Relaxed structures: K2S2O5

In K2S2O5, a fraction x of the K atoms was replaced by Na. Every composition used one cell of 18 atoms with 4 of these sites, and the atoms and the lattice relaxed.

K2S2O5 (P21/m), relaxed in PBEsol:
{"group": "P2_1/m", "cell": {"a": 7.014, "b": 6.135, "c": 7.568, "beta": 101.68}, "sites": [["K", "2e", 0.1449, 0.75, 0.173], ["K", "2e", 0.287, 0.25, 0.5718], ["O", "2e", 0.1423, 0.75, 0.54], ["O", "4f", 0.1342, 0.5494, 0.8212], ["O", "4f", 0.4274, 0.0488, 0.2777], ["S", "2e", 0.1976, 0.75, 0.7398], ["S", "2e", 0.4722, 0.25, 0.1794]]}

KNaS2O5 (P21/m), relaxed in r2SCAN:
{"group": "P2_1/m", "cell": {"a": 6.169, "b": 5.943, "c": 9.072, "beta": 104.38}, "sites": [["K", "2e", 0.1703, 0.75, 0.1355], ["Na", "2e", 0.3249, 0.25, 0.5319], ["O", "2e", 0.0449, 0.75, 0.6037], ["O", "4f", 0.1405, 0.5453, 0.8473], ["O", "4f", 0.457, 0.0431, 0.3272], ["S", "2e", 0.1694, 0.75, 0.7635], ["S", "2e", 0.4704, 0.25, 0.2337]]}

Na2S2O5 (P21/m), unstable to distortion according to a learned potential, relaxed in r2SCAN:
{"group": "P2_1/m", "cell": {"a": 6.351, "b": 5.684, "c": 7.035, "beta": 101.55}, "sites": [["Na", "2e", 0.1406, 0.75, 0.1862], ["Na", "2e", 0.3057, 0.25, 0.5766], ["O", "2e", 0.1114, 0.75, 0.5321], ["O", "4f", 0.1258, 0.5348, 0.8368], ["O", "4f", 0.4108, 0.0343, 0.2881], ["S", "2e", 0.1848, 0.75, 0.7441], ["S", "2e", 0.4575, 0.25, 0.1795]]}
